CuAgSb2Se4 (Pmn21)

CuAgSb2Se4 was built from CuSbS2 (Pnma) by replacing 50% of the Cu by Ag in an ordered pattern, then replacing S by Se.

Structure relaxed by r2SCAN in the program VASP. Also run on that structure: the hybrid HSE06 (VASP). Relaxed separately: PBEsol (Quantum ESPRESSO).

Computing times, on virtual CPUs of a shared Intel Xeon server
Method | k-points | One run
r2SCAN (VASP) | 4×7×2 | not given
r2SCAN (GPAW) | 4×7×2 | 8.9 min on 8 CPUs
PBEsol (Quantum ESPRESSO) | 4×7×2 | not given
mTASK (VASP) | 4×7×2 | not given
B3LYP (VASP) | 2×4×1 | not given
HSE06 (VASP) | 2×4×1 | not given
One run is the wall time to compute the 16-atom cell from scratch, at fixed geometry with those k-points, plus any analysis of its bands, orbitals and charges, which differs between methods.

Spin-orbit coupling is left out of the properties listed below, though the crystal holds Sb.

{"space_group": "Pmn21 (No. 31)", "abc_angstrom": [4.033, 6.5, 15.623], "angles": [90, 90, 90], "sites": [["Se", "2a", 0, 0.8682, 0.6685], ["Se", "2a", 0, 0.424, 0.8234], ["Se", "2a", 0, 0.1157, 0.4201], ["Se", "2a", 0, 0.6264, 0.1017], ["Ag", "2a", 0, 0.0219, 0.8219], ["Cu", "2a", 0, 0.4979, 0.6657], ["Sb", "2a", 0, 0.0162, 0.0606], ["Sb", "2a", 0, 0.5088, 0.4381]]}

Cu has 4 Se at 2.39 to 2.51 Å; Ag has 4 Se at 2.60 to 2.69 Å.

Property | Method and value
Band gap (eV) | r2SCAN gives 0.76, HSE06 gives 1.25, PBEsol gives 0.58
Formation energy (eV/atom) | r2SCAN gives −0.233, PBEsol gives −0.166
Volume per atom (Å³) | r2SCAN gives 25.59, PBEsol gives 24.25
Harmonic-mean electron mass (m_e) | r2SCAN gives 0.274, PBEsol gives 0.546
Harmonic-mean hole mass (m_e) | r2SCAN gives 0.77, PBEsol gives 1.05

In r2SCAN the gap is nearly direct; the valence edge is mainly Cu d and Se p. The hybrid B3LYP in the program VASP disagrees on the band gap, giving 1.61 eV. mBJ in the program VASP has no result, as it failed a test of convergence.

At 0 K, the machine-learned potential MACE-MPA-0 finds no imaginary vibration in a supercell of 64 atoms.